Relaxed structures: Mg8B31Ge

A second Ge atom was put on B sites at different distances from the first, in Ge-doped MgB4. All runs used one cell of 40 atoms, in which the atoms and the lattice relaxed.

Mg8B31Ge (P1), relaxed in r2SCAN:
40
Lattice="-5.5182 4.4773 0.0376 5.5249 4.4852 0.0151 0.0118 -4.5258 -7.5037" pbc="T T T"
B 2.027 -2.033 -6.961
B -3.514 -0.317 -6.97
B 1.98 -0.339 -6.987
B 2.033 2.476 -6.964
Mg -0.263 -1.163 -6.419
B -2.47 1.05 -6.36
Mg -0.145 3.164 -6.421
B -4.298 1.048 -6.295
B 1.238 1.065 -6.317
B 3.012 1.165 -6.266
B -1.518 1.069 -4.893
B 3.997 1.11 -4.852
B 0.286 1.075 -4.827
Mg -3.012 3.48 -4.753
B 0.305 5.549 -4.813
Mg 2.544 3.461 -4.704
B -0.719 -0.304 -4.208
B -0.746 2.475 -4.219
B 4.821 2.468 -4.223
B -0.718 4.189 -4.208
B -4.77 1.924 -3.27
B 0.702 1.94 -3.284
B 0.693 0.23 -3.232
B 0.743 4.705 -3.244
Mg -2.483 1.39 -2.764
B -0.279 -1.243 -2.688
Mg 3.035 1.117 -2.732
B -4.002 3.327 -2.571
B 1.494 3.298 -2.586
B -0.319 3.354 -2.634
B 4.307 3.015 -1.27
Mg 0.569 1.439 -1.053
B 2.384 3.242 -1.086
B -3.093 3.365 -1.066
B -1.247 3.444 -1.119
Mg 0.249 5.505 -1.013
B -2.128 4.734 -0.451
Ge 3.808 4.73 -0.472
B -2.12 6.37 -0.451
B -2.014 2.159 -0.371

Mg8B31Ge (P1), relaxed in PBEsol:
40
Lattice="-5.4668 4.4768 0.0361 5.4719 4.4829 0.0119 0.0135 -4.5202 -7.5276" pbc="T T T"
B 2.018 -2.02 -6.974
B -3.489 -0.307 -6.991
B 1.969 -0.326 -7.008
B 2.006 2.481 -6.985
Mg -0.287 -1.168 -6.455
B -2.432 1.055 -6.394
Mg -0.193 3.117 -6.442
B -4.25 1.062 -6.301
B 1.228 1.069 -6.325
B 2.994 1.17 -6.305
B -1.498 1.073 -4.924
B 3.966 1.111 -4.89
B 0.298 1.077 -4.829
Mg -3.023 3.489 -4.762
B 0.315 5.553 -4.821
Mg 2.484 3.457 -4.719
B -0.713 -0.301 -4.23
B -0.737 2.476 -4.234
B 4.777 2.47 -4.248
B -0.709 4.19 -4.234
B -4.727 1.93 -3.278
B 0.697 1.945 -3.289
B 0.731 4.705 -3.255
B 0.687 0.233 -3.241
Mg -2.435 1.396 -2.781
B -0.292 -1.234 -2.713
Mg 3.059 1.116 -2.749
B -0.333 3.352 -2.656
B -3.974 3.329 -2.563
B 1.474 3.304 -2.577
B 4.255 3.017 -1.295
Mg 0.632 1.39 -1.06
B 2.351 3.254 -1.075
B -3.084 3.368 -1.058
B -1.248 3.447 -1.144
Mg 0.282 5.496 -1.018
B -2.114 4.735 -0.457
Ge 3.791 4.738 -0.49
B -2.105 6.376 -0.453
B -1.999 2.167 -0.37

Mg8B31Ge (P1), relaxed in r2SCAN+rVV10:
40
Lattice="-5.5069 4.4742 0.0371 5.5144 4.4832 0.0147 0.0112 -4.5224 -7.499" pbc="T T T"
B 2.022 -2.03 -6.957
B -3.51 -0.316 -6.968
B 1.976 -0.337 -6.983
B 2.027 2.476 -6.961
Mg -0.266 -1.154 -6.415
B -2.465 1.05 -6.357
Mg -0.15 3.159 -6.416
B -4.292 1.049 -6.293
B 1.233 1.066 -6.315
B 3.005 1.165 -6.263
B -1.518 1.07 -4.89
B 0.286 1.076 -4.824
B 3.986 1.111 -4.849
Mg -3.009 3.47 -4.751
B 0.305 5.547 -4.812
Mg 2.536 3.451 -4.704
B -0.72 -0.303 -4.204
B -0.747 2.475 -4.216
B 4.811 2.469 -4.221
B -0.718 4.188 -4.206
B -4.758 1.925 -3.27
B 0.705 1.941 -3.284
B 0.693 0.232 -3.229
B 0.744 4.704 -3.244
Mg -2.479 1.378 -2.762
B -0.279 -1.24 -2.687
Mg 3.032 1.11 -2.728
B -3.991 3.326 -2.57
B 1.495 3.299 -2.585
B -0.318 3.353 -2.633
B 4.3 3.013 -1.27
Mg 0.567 1.444 -1.054
B 2.381 3.243 -1.086
B -3.086 3.363 -1.066
B -1.241 3.442 -1.118
Mg 0.253 5.504 -1.015
B -2.121 4.73 -0.45
Ge 3.807 4.728 -0.469
B -2.113 6.366 -0.451
B -2.007 2.157 -0.372

Mg4B15Ge (P1), close pair, relaxed in r2SCAN:
40
Lattice="-5.4031 4.475 0.0241 5.4977 4.5935 -0.0167 -0.0208 -4.5407 -7.6891" pbc="T T T"
Ge -0.841 -2.529 -7.463
B 1.977 -0.293 -7.186
B 1.965 -2.004 -7.119
B -3.455 -0.381 -7.103
B 2.038 2.533 -7.111
Mg -0.282 3.321 -6.686
Mg -0.451 -0.278 -6.647
B -2.469 1.064 -6.571
B -4.3 1.014 -6.453
B 3.02 1.096 -6.488
B 1.27 1.181 -6.443
B -1.519 1.096 -5.063
B 3.956 1.116 -5.013
Mg 2.32 -0.768 -4.924
B 0.302 1.115 -4.921
B 0.374 5.583 -4.939
Mg 2.444 3.512 -4.817
B -0.717 2.511 -4.406
B 4.763 2.54 -4.422
B -0.668 4.222 -4.353
B -0.784 -0.316 -4.321
B 0.761 6.467 -3.404
B 0.593 0.195 -3.349
B 0.64 1.926 -3.342
B 0.755 4.718 -3.343
Mg -2.301 1.736 -2.902
Mg 3.353 1.35 -2.774
B 5.082 3.263 -2.798
B -0.368 3.381 -2.776
B -4.024 3.299 -2.616
B 1.413 3.262 -2.617
B 4.226 3.072 -1.272
B -1.299 3.496 -1.29
Mg 0.937 0.865 -1.219
B 2.219 3.173 -1.07
Mg 0.751 5.861 -1.138
B -3.078 3.301 -1.025
Ge 3.499 4.89 -0.977
B -2.152 4.745 -0.546
B -2.099 6.394 -0.473

Mg4B15Ge (P1), close pair, relaxed in PBEsol:
40
Lattice="-5.355 4.473 0.0242 5.443 4.5845 -0.0163 -0.018 -4.5356 -7.6993" pbc="T T T"
Ge -0.821 -2.504 -7.433
B 1.957 -0.298 -7.187
B 1.944 -2.008 -7.134
B -3.41 -0.385 -7.115
B 2.033 2.516 -7.131
Mg -0.301 3.313 -6.702
Mg -0.449 -0.268 -6.634
B -2.438 1.068 -6.587
B -4.251 1.01 -6.455
B 2.994 1.072 -6.505
B 1.258 1.177 -6.441
B -1.504 1.11 -5.075
B 3.92 1.116 -5.031
Mg 2.29 -0.81 -4.93
B 0.311 1.12 -4.916
B 0.378 5.582 -4.938
Mg 2.394 3.477 -4.831
B -0.703 2.517 -4.414
B 4.718 2.544 -4.437
B -0.658 4.225 -4.359
B -0.783 -0.301 -4.319
B 0.749 6.471 -3.407
B 0.597 0.202 -3.349
B 0.644 1.935 -3.344
B 0.751 4.722 -3.344
Mg -2.291 1.71 -2.925
Mg 3.286 1.326 -2.795
B 5.024 3.274 -2.813
B -0.365 3.377 -2.788
B -3.985 3.303 -2.604
B 1.409 3.274 -2.611
B 4.176 3.074 -1.291
B -1.278 3.481 -1.3
Mg 0.912 0.859 -1.215
B 2.2 3.174 -1.066
Mg 0.694 5.823 -1.133
B -3.049 3.292 -1.023
Ge 3.466 4.903 -0.975
B -2.123 4.736 -0.548
B -2.073 6.389 -0.476

Mg4B15Ge (P1), close pair, relaxed in r2SCAN+rVV10:
40
Lattice="-5.3841 4.4728 0.0243 5.4752 4.5874 -0.0158 -0.0195 -4.5375 -7.6921" pbc="T T T"
Ge -0.824 -2.524 -7.459
B 1.968 -0.294 -7.186
B 1.955 -2.003 -7.123
B -3.442 -0.382 -7.105
B 2.03 2.528 -7.117
Mg -0.291 3.313 -6.689
Mg -0.453 -0.279 -6.64
B -2.46 1.066 -6.575
B -4.286 1.012 -6.454
B 3.012 1.092 -6.493
B 1.263 1.179 -6.444
B -1.517 1.1 -5.065
B 3.938 1.115 -5.015
Mg 2.309 -0.78 -4.926
B 0.304 1.117 -4.922
B 0.374 5.579 -4.938
Mg 2.425 3.491 -4.821
B -0.717 2.512 -4.408
B 4.742 2.539 -4.425
B -0.668 4.221 -4.354
B -0.787 -0.312 -4.32
B 0.595 0.197 -3.352
B 0.758 6.465 -3.404
B 0.642 1.927 -3.343
B 0.756 4.718 -3.343
Mg -2.296 1.726 -2.906
Mg 3.337 1.334 -2.777
B 5.058 3.263 -2.801
B -0.368 3.379 -2.778
B -4.007 3.301 -2.614
B 1.412 3.263 -2.616
B 4.209 3.071 -1.275
B -1.289 3.489 -1.288
Mg 0.932 0.861 -1.221
B 2.21 3.171 -1.07
Mg 0.735 5.844 -1.136
B -3.068 3.298 -1.024
Ge 3.488 4.891 -0.973
B -2.141 4.741 -0.545
B -2.09 6.389 -0.475

Mg4B15Ge (Cm), middle pair, relaxed in r2SCAN:
{"group": "Cm", "cell": {"a": 11.658, "b": 8.988, "c": 9.432, "beta": 127.87}, "sites": [["B", "2a", 0.0231, 0, 0.8558], ["B", "2a", 0.1535, 0, 0.6401], ["B", "2a", 0.176, 0, 0.8445], ["B", "2a", 0.1832, 0.5, 0.6442], ["B", "2a", 0.2521, 0.5, 0.8679], ["B", "2a", 0.3162, 0, 0.6553], ["B", "2a", 0.3351, 0.5, 0.6365], ["B", "2a", 0.4753, 0, 0.8644], ["B", "4b", 0.0215, 0.0956, 0.4295], ["B", "4b", 0.0314, 0.4045, 0.4355], ["B", "4b", 0.0711, 0.4048, 0.0693], ["B", "4b", 0.073, 0.2448, 0.1656], ["B", "4b", 0.0761, 0.246, 0.3535], ["B", "4b", 0.1006, 0.0944, 0.0768], ["B", "4b", 0.1594, 0.1406, 0.9483], ["B", "4b", 0.2124, 0.1536, 0.5653], ["B", "4b", 0.2166, 0.3434, 0.5574], ["B", "4b", 0.2281, 0.2401, 0.1565], ["B", "4b", 0.412, 0.2459, 0.3432], ["Ge", "4b", 0.1386, 0.3585, 0.902], ["Mg", "2a", 0.2763, 0.5, 0.3354], ["Mg", "2a", 0.3069, 0, 0.3912], ["Mg", "2a", 0.4126, 0, 0.133], ["Mg", "2a", 0.4556, 0.5, 0.1521], ["Mg", "4b", 0.3569, 0.271, 0.8637], ["Mg", "4b", 0.4693, 0.3071, 0.6232]]}

Mg4B15Ge (Cm), middle pair, relaxed in PBEsol:
{"group": "Cm", "cell": {"a": 11.565, "b": 8.986, "c": 9.41, "beta": 127.65}, "sites": [["B", "2a", 0.0228, 0, 0.8559], ["B", "2a", 0.1533, 0, 0.6392], ["B", "2a", 0.176, 0, 0.843], ["B", "2a", 0.1821, 0.5, 0.6429], ["B", "2a", 0.252, 0.5, 0.8657], ["B", "2a", 0.3177, 0, 0.6568], ["B", "2a", 0.3364, 0.5, 0.6396], ["B", "2a", 0.4755, 0, 0.867], ["B", "4b", 0.0219, 0.0956, 0.4295], ["B", "4b", 0.0317, 0.4043, 0.4358], ["B", "4b", 0.0733, 0.4045, 0.0712], ["B", "4b", 0.0736, 0.2445, 0.1665], ["B", "4b", 0.0772, 0.2461, 0.3544], ["B", "4b", 0.1001, 0.0944, 0.0759], ["B", "4b", 0.1598, 0.1404, 0.9482], ["B", "4b", 0.2127, 0.1534, 0.5651], ["B", "4b", 0.2175, 0.3438, 0.5576], ["B", "4b", 0.2278, 0.2407, 0.1556], ["B", "4b", 0.4118, 0.2461, 0.342], ["Ge", "4b", 0.1387, 0.3583, 0.9012], ["Mg", "2a", 0.2763, 0.5, 0.3383], ["Mg", "2a", 0.3045, 0, 0.3898], ["Mg", "2a", 0.4117, 0, 0.1336], ["Mg", "2a", 0.4535, 0.5, 0.1512], ["Mg", "4b", 0.3565, 0.2654, 0.8642], ["Mg", "4b", 0.4669, 0.3038, 0.6213]]}

Mg4B15Ge (Cm), middle pair, relaxed in r2SCAN+rVV10:
{"group": "Cm", "cell": {"a": 11.627, "b": 8.982, "c": 9.418, "beta": 127.81}, "sites": [["B", "2a", 0.0232, 0, 0.8554], ["B", "2a", 0.1539, 0, 0.6401], ["B", "2a", 0.1767, 0, 0.8444], ["B", "2a", 0.1833, 0.5, 0.6445], ["B", "2a", 0.2528, 0.5, 0.8682], ["B", "2a", 0.3168, 0, 0.655], ["B", "2a", 0.3354, 0.5, 0.6368], ["B", "2a", 0.4754, 0, 0.8644], ["B", "4b", 0.0215, 0.0956, 0.4297], ["B", "4b", 0.0315, 0.4044, 0.436], ["B", "4b", 0.0711, 0.4047, 0.0695], ["B", "4b", 0.0726, 0.2448, 0.1653], ["B", "4b", 0.0761, 0.246, 0.3534], ["B", "4b", 0.1003, 0.0944, 0.0763], ["B", "4b", 0.1598, 0.1407, 0.9481], ["B", "4b", 0.2127, 0.1536, 0.5649], ["B", "4b", 0.2171, 0.3435, 0.5575], ["B", "4b", 0.2281, 0.2402, 0.1564], ["B", "4b", 0.4119, 0.2459, 0.3434], ["Ge", "4b", 0.139, 0.3586, 0.9023], ["Mg", "2a", 0.2764, 0.5, 0.3359], ["Mg", "2a", 0.3063, 0, 0.3902], ["Mg", "2a", 0.4127, 0, 0.1337], ["Mg", "2a", 0.4556, 0.5, 0.1522], ["Mg", "4b", 0.3559, 0.269, 0.864], ["Mg", "4b", 0.4681, 0.3056, 0.6229]]}

Mg4B15Ge (P1), far pair, relaxed in r2SCAN:
40
Lattice="-5.7472 4.5825 -0.0174 5.6468 4.4586 0.0442 0.0084 -4.5434 -7.5465" pbc="T T T"
B -3.692 -0.275 -6.987
B 2.031 -0.348 -6.971
B 1.962 2.471 -7.021
B 2.131 -2.067 -6.856
Mg -0.22 -1.524 -6.648
Mg -0.236 3.242 -6.458
B -2.597 1.068 -6.394
B 3.049 1.163 -6.381
B -4.438 1.105 -6.292
B 1.237 1.054 -6.317
B -1.59 1.057 -4.981
Mg 2.812 3.336 -4.951
B 0.23 1.088 -4.857
B 4.076 1.106 -4.943
B 0.184 5.608 -4.854
Mg 2.396 -0.76 -4.751
B -0.713 -2.007 -4.342
B -0.756 -0.308 -4.319
B -0.89 2.494 -4.279
B -0.89 4.242 -4.312
B 0.562 0.223 -3.272
B 0.542 6.512 -3.27
B 0.404 1.886 -3.239
B 0.403 4.863 -3.23
Mg -2.632 1.563 -2.851
B -0.396 -1.226 -2.726
B -0.588 3.416 -2.701
Ge 1.69 3.377 -2.671
Mg -2.121 5.702 -2.684
B -4.315 3.447 -2.612
B 4.363 3.024 -1.19
B -1.486 3.545 -1.184
Mg 1.027 1.038 -1.095
B -3.359 3.467 -1.097
Mg 0.181 5.584 -0.897
B 2.532 3.329 -0.835
B -2.27 2.234 -0.475
B -2.347 4.833 -0.491
Ge 4.188 4.915 -0.52
B -2.307 6.475 -0.438

Mg4B15Ge (P1), far pair, relaxed in PBEsol:
40
Lattice="-5.6475 4.5728 -0.0117 5.5721 4.4785 0.0407 0.0027 -4.5503 -7.5832" pbc="T T T"
B 1.952 2.487 -7.05
B -3.631 -0.283 -7.035
B 2.046 -0.337 -6.984
B 2.11 -2.053 -6.902
Mg -0.22 -1.38 -6.639
Mg -0.257 3.203 -6.485
B -2.542 1.06 -6.44
B 3.014 1.18 -6.388
B -4.374 1.114 -6.332
B 1.222 1.065 -6.342
B -1.569 1.06 -5.005
B 4.024 1.12 -4.967
Mg 2.742 3.354 -4.975
B 0.239 1.09 -4.867
B 0.211 5.626 -4.875
Mg 2.387 -0.832 -4.766
B -0.705 -2.008 -4.357
B -0.749 -0.306 -4.33
B -0.869 2.503 -4.305
B -0.853 4.245 -4.336
B 0.567 0.226 -3.278
B 0.42 4.869 -3.251
B 0.572 6.52 -3.294
B 0.401 1.886 -3.244
Mg -2.558 1.556 -2.86
B -0.391 -1.225 -2.758
B -0.565 3.413 -2.731
Ge 1.696 3.378 -2.683
Mg -2.151 5.646 -2.718
B -4.222 3.437 -2.607
B 4.316 3.025 -1.234
B -1.427 3.535 -1.197
Mg 0.947 1.063 -1.089
B -3.288 3.46 -1.088
Mg 0.239 5.612 -0.946
B 2.493 3.313 -0.843
B -2.278 4.824 -0.487
Ge 4.006 4.869 -0.518
B -2.184 2.237 -0.445
B -2.223 6.467 -0.431

Mg4B15Ge (P1), far pair, relaxed in r2SCAN+rVV10:
40
Lattice="-5.7265 4.5795 -0.0158 5.6272 4.4567 0.0435 0.0095 -4.5417 -7.5468" pbc="T T T"
B -3.681 -0.276 -6.988
B 2.028 -0.347 -6.97
B 1.953 2.469 -7.024
B 2.124 -2.065 -6.859
Mg -0.219 -1.5 -6.641
Mg -0.243 3.231 -6.458
B -2.586 1.066 -6.394
B 3.04 1.162 -6.38
B -4.426 1.105 -6.294
B 1.23 1.052 -6.318
B -1.587 1.057 -4.978
Mg 2.795 3.331 -4.952
B 0.231 1.088 -4.856
B 4.059 1.106 -4.942
B 0.185 5.607 -4.855
Mg 2.397 -0.778 -4.751
B -0.712 -2.005 -4.341
B -0.755 -0.307 -4.316
B -0.889 2.495 -4.278
B -0.886 4.24 -4.311
B 0.567 0.225 -3.272
B 0.548 6.51 -3.273
B 0.408 1.886 -3.239
B 0.408 4.862 -3.231
Mg -2.619 1.554 -2.846
B -0.393 -1.224 -2.728
B -0.583 3.414 -2.7
Ge 1.691 3.377 -2.671
Mg -2.132 5.691 -2.687
B -4.292 3.446 -2.61
B 4.352 3.02 -1.194
B -1.473 3.541 -1.182
Mg 1.016 1.044 -1.093
B -3.345 3.464 -1.095
Mg 0.185 5.585 -0.905
B 2.524 3.326 -0.836
B -2.255 2.232 -0.47
B -2.333 4.828 -0.489
Ge 4.165 4.906 -0.517
B -2.292 6.469 -0.437

MgB4 (P1), relaxed in r2SCAN:
40
Lattice="-5.4862 4.3805 0.0008 5.4851 4.3789 0.0004 0.0002 -4.3804 -7.3959" pbc="T T T"
B 2.015 -1.934 -6.932
B -3.471 -0.256 -6.93
B 2.016 -0.253 -6.933
B 2.012 2.442 -6.93
Mg -0.233 -1.093 -6.37
Mg -0.234 3.287 -6.369
B -4.271 1.095 -6.27
B -2.458 1.095 -6.301
B 1.212 1.093 -6.269
B 3.027 1.093 -6.3
B -1.531 1.095 -4.822
B 0.283 1.095 -4.792
B 3.958 1.094 -4.823
B 0.285 5.474 -4.791
Mg -2.977 3.285 -4.724
Mg 2.509 3.281 -4.723
B -0.73 -0.254 -4.161
B -0.73 2.444 -4.161
B 4.758 2.443 -4.162
B -0.729 4.124 -4.161
B 0.729 0.254 -3.234
B -4.757 1.935 -3.233
B 0.728 1.935 -3.234
B 0.728 4.633 -3.233
Mg -2.51 1.094 -2.671
Mg 2.976 1.091 -2.672
B -0.284 -1.095 -2.604
B -3.957 3.285 -2.572
B -0.286 3.284 -2.603
B 1.529 3.283 -2.572
B -3.03 3.284 -1.093
B -1.215 3.284 -1.124
B 2.459 3.285 -1.094
B 4.271 3.282 -1.126
Mg 0.234 1.099 -1.026
Mg 0.233 5.479 -1.025
B -2.016 1.936 -0.462
B -2.015 4.633 -0.463
B 3.472 4.634 -0.463
B -2.016 6.314 -0.463

MgB4 (P1), relaxed in PBEsol:
40
Lattice="-5.4379 4.3805 0.0002 5.4375 4.3797 0.0004 -0.0004 -4.3802 -7.4166" pbc="T T T"
B 1.996 -1.936 -6.949
B -3.442 -0.253 -6.948
B 1.996 -0.253 -6.949
B 1.995 2.443 -6.948
Mg -0.265 -1.096 -6.393
Mg -0.265 3.285 -6.392
B -4.231 1.095 -6.273
B -2.426 1.095 -6.331
B 1.206 1.095 -6.273
B 3.012 1.095 -6.33
B -1.512 1.095 -4.851
B 3.925 1.095 -4.851
B 0.293 1.095 -4.794
B 0.293 5.475 -4.793
Mg -2.984 3.285 -4.732
Mg 2.454 3.284 -4.732
B -0.723 -0.253 -4.176
B -0.723 2.444 -4.176
B 4.715 2.443 -4.176
B -0.723 4.127 -4.176
B 0.722 0.254 -3.24
B -4.715 1.937 -3.24
B 0.722 1.937 -3.24
B 0.722 4.634 -3.24
Mg -2.455 1.094 -2.684
Mg 2.983 1.094 -2.684
B -0.294 -1.095 -2.623
B -3.926 3.285 -2.565
B -0.294 3.285 -2.622
B 1.512 3.285 -2.565
B -3.013 3.285 -1.085
B -1.207 3.285 -1.143
B 2.425 3.285 -1.085
B 4.231 3.284 -1.143
Mg 0.264 1.095 -1.024
Mg 0.264 5.475 -1.023
B -1.997 1.936 -0.468
B -1.996 4.634 -0.468
B 3.441 4.633 -0.468
B -1.997 6.317 -0.468

MgB4 (P1), relaxed in r2SCAN+rVV10:
40
Lattice="-5.4726 4.3773 0.0005 5.4737 4.3785 -0.0007 -0.0003 -4.3774 -7.3964" pbc="T T T"
B 2.007 -1.934 -6.933
B -3.465 -0.255 -6.932
B 2.009 -0.254 -6.933
B 2.008 2.444 -6.933
Mg -0.24 -1.092 -6.37
Mg -0.24 3.286 -6.37
B -4.263 1.094 -6.269
B -2.45 1.095 -6.304
B 1.211 1.095 -6.27
B 3.024 1.095 -6.305
B -1.527 1.094 -4.825
B 0.286 1.094 -4.791
B 3.947 1.095 -4.826
B 0.287 5.472 -4.791
Mg -2.976 3.283 -4.724
Mg 2.497 3.283 -4.724
B -0.729 -0.254 -4.162
B -0.729 2.443 -4.162
B 4.745 2.444 -4.163
B -0.728 4.123 -4.162
B 0.729 0.255 -3.234
B -4.743 1.934 -3.234
B 0.729 1.935 -3.235
B 0.729 4.632 -3.234
Mg -2.496 1.093 -2.672
Mg 2.977 1.093 -2.673
B -0.286 -1.094 -2.605
B -3.946 3.283 -2.571
B -0.286 3.283 -2.605
B 1.526 3.283 -2.572
B -3.022 3.283 -1.092
B -1.21 3.284 -1.127
B 2.451 3.284 -1.093
B 4.264 3.284 -1.128
Mg 0.241 1.097 -1.026
Mg 0.241 5.475 -1.026
B -2.007 1.935 -0.463
B -2.007 4.633 -0.464
B 3.467 4.633 -0.465
B -2.007 6.313 -0.464
